Relaxed structures from a DFT study of Ga on Ta's site in LiTaO3 (R3c)

They can include metastable forms and reference structures, such as a clean host or a free molecule. Learned potentials proposed many of the starting structures, and made any amorphous part.

A periodic cell (GaLi16O48Ta15, charge +4), relaxed in HSE06:
80
Lattice="5.1374 -8.8982 0 -5.1374 -8.8982 0 -5.1374 -2.9661 -9.201" pbc="T T T"
Li -5.118 -11.972 -9.18
Li -7.716 -16.098 -9.099
Ta -2.798 -10.069 -8.741
Ta -5.315 -6.195 -8.695
Ta -7.644 -10.42 -8.565
Ta -5.166 -14.838 -8.5
Li -5.241 -17.787 -7.983
O -4.253 -19.487 -7.692
O -4.561 -13.285 -7.552
O -4.156 -16.145 -7.517
O -1.684 -15.094 -7.483
O -6.791 -15.036 -7.502
O -6.693 -11.677 -7.493
O -4.156 -10.567 -7.501
O -7.098 -8.895 -7.531
O -1.978 -8.847 -7.514
O -4.178 -7.132 -7.492
O -4.792 -4.34 -7.07
Li -2.891 -13.652 -6.843
Li -5.123 -8.883 -6.79
Li -7.527 -13.344 -6.713
O -0.726 -13.038 -6.419
Ta -2.576 -16.397 -6.214
Ta -5.109 -11.859 -6.213
Ta -2.536 -7.391 -6.165
Ga 0.885 -10.586 -5.906
O -3.37 -12.182 -5.33
O -3.556 -17.821 -5.236
O -3.145 -14.816 -5.212
O -0.642 -13.22 -5.176
O -6.091 -13.14 -5.194
O -5.696 -10.354 -5.195
O -3.587 -8.678 -5.213
O -6.125 -7.684 -5.183
O -3.162 -5.821 -5.222
O -0.962 -7.586 -5.123
O -3.32 -3.026 -5.142
O -0.679 -10.321 -5.045
Li -5.167 -14.841 -4.858
Li -2.55 -10.446 -4.814
Li -4.942 -6.189 -4.501
Li -7.43 -10.401 -4.271
Ta -5.095 -8.943 -3.882
Ta -2.629 -4.334 -3.916
Ta -2.744 -13.338 -3.806
Ta -0.152 -8.918 -3.825
O -1.584 -14.624 -2.983
O 0.694 -7.314 -2.956
O -1.59 -18.057 -2.875
Li -2.508 -16.362 -2.877
O -4.319 -13.474 -2.894
O 0.907 -13.524 -2.913
O -1.973 -11.855 -2.917
O -4.13 -10.244 -2.906
O -4.55 -7.357 -2.93
O -1.634 -5.767 -2.922
O 0.994 -10.081 -2.775
O -1.7 -9.064 -2.824
O -1.939 -2.902 -2.815
Li -5.199 -11.791 -2.457
Li -0.012 -11.79 -2.308
Li -2.711 -7.421 -2.331
Ta -0.152 -6.05 -1.794
Ta -0.031 -14.802 -1.645
Ta -2.608 -10.418 -1.568
Ta 2.546 -10.348 -1.506
O -0.977 -7.311 -0.652
O -3.546 -6.181 -0.654
O -0.645 -13.344 -0.559
O 1.548 -11.673 -0.585
O -0.968 -10.65 -0.631
O -3.216 -8.884 -0.61
O 1.518 -5.893 -0.625
O -0.809 -4.501 -0.638
O -1.031 -16.057 -0.517
O -3.676 -11.651 -0.546
O 1.998 -8.811 -0.472
O -0.957 -1.645 -0.44
Li -5.112 -8.791 -0.204
Li 2.38 -13.399 -0.039

A periodic cell (GaLi16O48Ta15, charge +4), relaxed in DD-RSH-CAM:
80
Lattice="5.1374 -8.8982 0 -5.1374 -8.8982 0 -5.1374 -2.9661 -9.201" pbc="T T T"
Li -5.117 -11.974 -9.19
Li -7.709 -16.094 -9.124
Ta -2.803 -10.061 -8.745
Ta -5.311 -6.197 -8.694
Ta -7.646 -10.411 -8.564
Ta -5.171 -14.838 -8.501
Li -5.243 -17.777 -7.996
O -4.235 -19.475 -7.683
O -4.145 -16.131 -7.524
O -1.671 -15.103 -7.467
O -6.784 -15.05 -7.499
O -4.581 -13.285 -7.549
O -6.68 -11.652 -7.487
O -4.144 -10.581 -7.499
O -7.107 -8.883 -7.538
O -1.993 -8.838 -7.521
O -4.175 -7.126 -7.493
O -4.779 -4.37 -7.047
Li -2.917 -13.675 -6.851
Li -5.123 -8.887 -6.793
Li -7.545 -13.325 -6.713
O -0.68 -13.124 -6.42
Ta -2.577 -16.402 -6.215
Ta -5.11 -11.861 -6.213
Ta -2.533 -7.388 -6.165
Ga 0.902 -10.584 -5.899
O -3.373 -12.205 -5.33
O -3.555 -17.828 -5.245
O -3.15 -14.833 -5.207
O -0.623 -13.249 -5.21
O -6.095 -13.128 -5.187
O -5.671 -10.356 -5.187
O -3.59 -8.66 -5.204
O -6.133 -7.703 -5.183
O -3.15 -5.814 -5.223
O -0.974 -7.595 -5.118
O -3.307 -3.026 -5.143
O -0.66 -10.316 -5.034
Li -5.179 -14.842 -4.854
Li -2.546 -10.443 -4.819
Li -4.946 -6.199 -4.503
Li -7.423 -10.381 -4.277
Ta -5.095 -8.941 -3.881
Ta -2.628 -4.327 -3.913
Ta -2.75 -13.345 -3.807
Ta -0.152 -8.919 -3.82
O -1.577 -14.616 -2.985
O 0.677 -7.308 -2.955
O -1.588 -18.063 -2.881
Li -2.511 -16.361 -2.86
O -4.317 -13.486 -2.898
O 0.914 -13.528 -2.914
O -2.001 -11.864 -2.912
O -4.126 -10.23 -2.9
O -4.561 -7.353 -2.93
O -1.632 -5.751 -2.921
O 1.004 -10.066 -2.772
O -1.688 -9.08 -2.811
O -1.953 -2.896 -2.816
Li -5.202 -11.791 -2.466
Li -0.018 -11.788 -2.319
Li -2.715 -7.427 -2.344
Ta -0.161 -6.043 -1.794
Ta -0.028 -14.8 -1.647
Ta -2.614 -10.416 -1.567
Ta 2.547 -10.342 -1.503
O -0.99 -7.292 -0.654
O -3.554 -6.186 -0.652
O -0.626 -13.345 -0.555
O -3.689 -11.645 -0.551
O 1.539 -11.649 -0.578
O -0.984 -10.669 -0.627
O -3.204 -8.882 -0.605
O 1.505 -5.901 -0.625
O -0.804 -4.493 -0.644
O -1.04 -16.036 -0.517
O 2.006 -8.797 -0.484
O -0.97 -1.657 -0.43
Li -5.104 -8.775 -0.184
Li 2.369 -13.392 -0.049

A periodic cell (GaLi16O48Ta15), relaxed in DD-RSH-CAM:
80
Lattice="5.1374 -8.8982 0 -5.1374 -8.8982 0 -5.1374 -2.9661 -9.201" pbc="T T T"
Li -7.646 -7.4 -9.188
Li -5.137 -11.896 -9.139
Li -2.592 -7.424 -9.134
Ta -5.153 -14.847 -8.483
Ta -7.745 -10.378 -8.451
Ta -2.575 -10.407 -8.476
Ta -5.105 -5.875 -8.498
O -4.521 -4.332 -7.646
O -4.207 -19.418 -7.505
O -6.778 -15.057 -7.493
O -1.597 -15.032 -7.542
O -4.574 -13.297 -7.48
O -1.661 -11.729 -7.495
O -4.226 -10.625 -7.508
O -1.976 -8.881 -7.503
O -7.074 -8.831 -7.509
O -4.111 -7.193 -7.511
O -4.107 -16.062 -7.442
O -6.748 -11.665 -7.446
Li -7.76 -13.377 -7.036
Li -2.668 -13.378 -7.018
Li -5.126 -8.899 -6.871
Li 0.008 -8.871 -6.849
Ga -0.095 -11.689 -6.476
Ta -2.491 -16.295 -6.204
Ta -5.161 -11.856 -6.173
Ta -2.579 -7.428 -6.189
O -3.534 -17.497 -5.173
O -2.927 -14.647 -5.244
O -6.243 -13.1 -5.18
O -3.508 -12.111 -5.197
O -5.746 -10.325 -5.199
O -0.595 -10.268 -5.216
O -3.563 -8.726 -5.199
O -6.024 -7.643 -5.219
O -0.932 -7.607 -5.23
O -3.163 -5.939 -5.162
O -0.199 -13.009 -5.078
O 1.131 -12.355 -4.999
Li -2.508 -10.415 -4.663
Li -5.06 -5.996 -4.564
Li -0.071 -6.041 -4.501
Li -2.468 -19.024 -4.399
Ta -0.039 -8.925 -3.957
Ta -5.103 -8.907 -3.852
Ta -2.714 -13.338 -3.784
Ta -2.56 -4.547 -3.822
Li 0.038 -11.902 -3.346
O -1.931 -11.794 -2.986
O 1.028 -10.169 -2.954
O -2.041 -2.925 -2.962
O -1.628 -18.043 -2.937
O -1.584 -14.573 -2.87
O -4.273 -13.535 -2.892
O -4.116 -10.182 -2.877
O -1.612 -9.108 -2.886
O -4.551 -7.373 -2.882
O 0.593 -7.311 -2.944
O -1.58 -5.8 -2.86
O 0.969 -13.632 -2.808
Li 2.539 -7.453 -2.321
Li -2.62 -7.476 -2.228
Li -0.054 -2.927 -2.173
Ta -2.51 -10.383 -1.586
Ta 2.506 -10.412 -1.581
Ta -0.024 -14.812 -1.533
Ta -0.014 -6.012 -1.513
O -0.95 -1.751 -0.694
O -1.026 -16.158 -0.596
O -3.553 -11.684 -0.645
O 1.928 -8.867 -0.627
O -3.149 -8.849 -0.616
O -1.001 -7.262 -0.55
O -3.518 -6.169 -0.581
O 1.628 -6.166 -0.602
O -0.6 -4.426 -0.631
O -0.644 -13.358 -0.494
O 1.582 -11.671 -0.533
O -0.954 -10.585 -0.541
Li -5.124 -8.969 -0.104

A periodic cell (GaLi16O48Ta15, net moment 2 μB), relaxed in DD-RSH-CAM:
80
Lattice="5.1374 -8.8982 0 -5.1374 -8.8982 0 -5.1374 -2.9661 -9.201" pbc="T T T"
Li 0.003 -11.872 -9.15
Li -2.588 -7.421 -9.162
Ta -5.137 -14.85 -8.49
Ta -7.74 -10.38 -8.466
Ta -2.562 -10.403 -8.456
Ta -5.118 -5.889 -8.46
O -4.219 -19.473 -7.557
O -4.122 -16.113 -7.495
O -6.768 -15.075 -7.526
O -1.621 -15.034 -7.513
O -4.565 -13.3 -7.521
O -6.741 -11.677 -7.482
O -1.596 -11.699 -7.511
O -4.212 -10.619 -7.51
O -1.967 -8.859 -7.508
O -7.09 -8.846 -7.524
O -4.118 -7.214 -7.503
O -4.524 -4.386 -7.51
Li -7.719 -13.417 -7.023
Li -2.648 -13.327 -6.999
Li -5.132 -8.881 -6.904
Li -0.009 -8.917 -6.867
Ga -0.035 -11.756 -6.372
Ta -2.53 -16.319 -6.194
Ta -5.158 -11.853 -6.187
Ta -2.573 -7.415 -6.175
O -3.556 -17.554 -5.187
O -3.096 -14.74 -5.239
O -6.216 -13.12 -5.205
O -0.891 -13.143 -5.155
O -3.526 -12.123 -5.224
O -5.745 -10.33 -5.218
O -0.579 -10.319 -5.212
O -3.569 -8.706 -5.202
O -6.055 -7.651 -5.221
O -0.942 -7.634 -5.216
O -3.169 -5.86 -5.226
O -3.523 -3.052 -5.17
Li -2.486 -10.435 -4.653
Li -2.537 -19.178 -4.544
Li 0.027 -6.047 -4.521
Li -5.064 -5.947 -4.545
Ta -0.032 -8.982 -3.934
Ta -5.119 -8.916 -3.878
Ta -2.655 -13.361 -3.833
Ta -2.526 -4.508 -3.824
O 0.913 -13.562 -2.964
O -1.623 -18.049 -2.929
O -1.585 -14.632 -2.896
O -4.245 -13.576 -2.91
O -1.948 -11.836 -2.947
O -4.133 -10.201 -2.897
O 1.034 -10.201 -2.912
O -1.633 -9.144 -2.909
O -4.534 -7.367 -2.925
O 0.578 -7.363 -2.935
O -1.585 -5.786 -2.876
O -1.957 -2.963 -2.88
Li -0.01 -11.864 -2.305
Li 2.518 -7.442 -2.3
Li -2.577 -7.454 -2.238
Li -0.038 -2.983 -2.187
Ta -0.013 -14.845 -1.58
Ta -2.564 -10.383 -1.592
Ta 2.567 -10.391 -1.58
Ta 0.004 -5.992 -1.538
O -1.011 -16.123 -0.606
O -0.607 -13.313 -0.618
O -3.574 -11.674 -0.609
O 1.561 -11.672 -0.594
O -0.945 -10.628 -0.622
O -3.169 -8.86 -0.625
O 1.961 -8.861 -0.619
O -1.01 -7.257 -0.589
O -3.508 -6.162 -0.637
O 1.638 -6.177 -0.612
O -0.588 -4.428 -0.611
O -0.935 -1.723 -0.623
Li -0.007 -8.919 -0.001
Li -2.524 -4.448 -0.001
